Relaxed structures: TaTiSi2

The outermost plane of Ti on both faces of a (100) film of TaTiSi2 was replaced by Zr, Nb or W. The film has 24 atoms in its cell. They relaxed, at the in-plane lattice that an earlier step gave it.

A (100) film of TaTiSi2, about 10 Å thick (on the ordered crystal's own axes), relaxed in LDA:
24
Lattice="7.4515 0 0 0 4.4532 0 0 0 21.7766" pbc="T T F"
Si 1.881 0.226 6.456
Si 5.57 0.226 6.456
Ti 0 2.453 6.484
Ta 3.726 2.453 6.588
Si 1.8 2.453 8.209
Si 5.651 2.453 8.209
Ti 0 0.226 8.268
Ta 3.726 0.226 8.319
Si 1.798 0.226 10.029
Si 5.653 0.226 10.029
Ti 0 2.453 9.979
Ta 3.726 2.453 10.014
Si 1.798 2.453 11.748
Si 5.653 2.453 11.748
Ti 0 0.226 11.798
Ta 3.726 0.226 11.763
Ti 0 2.453 13.509
Ta 3.726 2.453 13.457
Si 1.8 0.226 13.568
Si 5.651 0.226 13.568
Ta 3.726 0.226 15.189
Ti 0 0.226 15.293
Si 1.881 2.453 15.32
Si 5.57 2.453 15.32

A (100) film of TaTiSi2, about 10 Å thick (on the ordered crystal's own axes), with Zr for the outermost Ti, relaxed in LDA:
24
Lattice="7.4515 0 0 0 4.4532 0 0 0 21.8859" pbc="T T F"
Zr 0 2.453 6.366
Si 1.918 0.226 6.475
Si 5.533 0.226 6.475
Ta 3.726 2.453 6.641
Ti 0 0.226 8.33
Si 1.808 2.453 8.281
Si 5.643 2.453 8.281
Ta 3.726 0.226 8.375
Ti 0 2.453 10.03
Si 1.795 0.226 10.079
Si 5.657 0.226 10.079
Ta 3.726 2.453 10.074
Ta 3.726 0.226 11.812
Si 1.795 2.453 11.807
Si 5.657 2.453 11.807
Ti 0 0.226 11.856
Ta 3.726 2.453 13.511
Si 1.808 0.226 13.605
Si 5.643 0.226 13.605
Ti 0 2.453 13.556
Ta 3.726 0.226 15.245
Si 1.918 2.453 15.41
Si 5.533 2.453 15.41
Zr 0 0.226 15.52

A (100) film of TaTiSi2, about 10 Å thick (on the ordered crystal's own axes), with Nb for the outermost Ti, relaxed in LDA:
24
Lattice="7.4515 0 0 0 4.4532 0 0 0 21.8859" pbc="T T F"
Si 1.848 0.226 6.49
Si 5.603 0.226 6.49
Nb 0 2.453 6.561
Ta 3.726 2.453 6.641
Ti 0 0.226 8.319
Ta 3.726 0.226 8.341
Si 1.819 2.453 8.284
Si 5.633 2.453 8.284
Ti 0 2.453 10.038
Si 1.801 0.226 10.074
Si 5.651 0.226 10.074
Ta 3.726 2.453 10.08
Ti 0 0.226 11.848
Ta 3.726 0.226 11.806
Si 1.801 2.453 11.812
Si 5.651 2.453 11.812
Ta 3.726 2.453 13.545
Si 1.819 0.226 13.602
Si 5.633 0.226 13.602
Ti 0 2.453 13.567
Ta 3.726 0.226 15.245
Nb 0 0.226 15.325
Si 1.848 2.453 15.396
Si 5.603 2.453 15.396

A (100) film of TaTiSi2, about 10 Å thick (on the ordered crystal's own axes), with W for the outermost Ti, relaxed in LDA:
24
Lattice="7.4515 0 0 0 4.4532 0 0 0 21.8859" pbc="T T F"
Si 1.747 0.226 6.482
Si 5.704 0.226 6.482
Ta 3.726 2.453 6.634
W 0 2.453 6.728
Ti 0 0.226 8.345
Ta 3.726 0.226 8.301
Si 1.836 2.453 8.301
Si 5.616 2.453 8.301
Si 1.814 0.226 10.065
Si 5.638 0.226 10.065
Ti 0 2.453 10.068
Ta 3.726 2.453 10.091
Ti 0 0.226 11.818
Ta 3.726 0.226 11.795
Si 1.814 2.453 11.821
Si 5.638 2.453 11.821
Ti 0 2.453 13.541
Si 1.836 0.226 13.585
Si 5.616 0.226 13.585
Ta 3.726 2.453 13.585
W 0 0.226 15.158
Ta 3.726 0.226 15.252
Si 1.747 2.453 15.404
Si 5.704 2.453 15.404
